Computed properties of Hf3Nb5N8 (Pmm2)

The starting structure is that of NbN (P6_3/mmc), with 3/8 of the Nb replaced by Hf in one ordered arrangement.

How was it computed?
We optimised the atoms and lattice with plane-wave PBEsol, keeping the symmetry. For comparison we relaxed it with the machine-learned potential PET-OMat-S.

Computing times, on virtual CPUs of a shared Intel Xeon (Granite Rapids) server
Method | k-points | One run
PBEsol | 10×3×6 | 2.7 min on 2 CPUs
r2SCAN+SOC | 10×3×6 | 10 min on 6 CPUs
PET-OMat-S | n/a | under 1 s on 1 CPU
One run is the wall time to compute the 16-atom cell from scratch, at fixed geometry with those k-points, plus any analysis of its bands, orbitals and charges, which differs between methods.

The density of states is a broadened average over interpolated bands, and can be 20% or more from the value at the Fermi level itself.

Where are the atoms?
The crystal is orthorhombic (Pmm2). Its primitive cell in POSCAR format:
Hf3Nb5N8
1.0
3.0161 0 0
0 10.9356 0
0 0 5.2315
N Nb Hf
8 5 3
Direct
0 0.6243 0.995
0 0.8775 0.9984
0 0.1225 0.9984
0 0.3757 0.995
0.5 0.6255 0.5052
0.5 0.8769 0.5023
0.5 0.1231 0.5023
0.5 0.3745 0.5052
0 0 0.3344
0.5 0.5 0.833
0 0.749 0.666
0.5 0 0.8321
0 0.251 0.666
0 0.5 0.3352
0.5 0.7494 0.1657
0.5 0.2506 0.1657

What is known of its stability?
At 0 K, PET-OMat-S finds no imaginary vibration in a supercell of 64 atoms.

What does the calculation predict?
Formation energy (eV/atom): PBEsol gives −1.502, PET-OMat-S gives −1.337
Volume per atom (Å³): PBEsol gives 10.78, PET-OMat-S gives 11.19
Bulk modulus (GPa): PET-OMat-S gives 295
Density of states within 0.4 eV of E_F (states/eV per atom): PBEsol gives 0.31

It has no band gap in PBEsol, and the states at the Fermi level are mainly Nb d and Hf d.